Relaxed structures: NiO

Shear strain was applied to NiO between [1-100] and [0001]. The strain is the decrease of the right angle between them, in hundredths of a radian. Only the atoms relaxed in the strained cells.

NiO (R-3m), +1.8% shear strain between [1-100] and [0001], spin-polarized, relaxed in PBEsol (VASP):
{"group": "C2/m", "cell": {"a": 5.047, "b": 2.923, "c": 2.879, "beta": 124.59}, "sites": [["Ni", "2a", 0, 0, 0], ["O", "2d", 0, 0.5, 0.5]]}

NiO (R-3m), +3.6% shear strain between [1-100] and [0001], spin-polarized, relaxed in PBEsol (VASP):
{"group": "C2/m", "cell": {"a": 5.064, "b": 2.923, "c": 2.854, "beta": 124.16}, "sites": [["Ni", "2a", 0, 0, 0], ["O", "2d", 0, 0.5, 0.5]]}

NiO (R-3m), +5.4% shear strain between [1-100] and [0001], spin-polarized, relaxed in PBEsol (VASP):
{"group": "C2/m", "cell": {"a": 5.065, "b": 2.923, "c": 2.83, "beta": 123.47}, "sites": [["Ni", "2a", 0, 0, 0], ["O", "2d", 0, 0.5, 0.5]]}
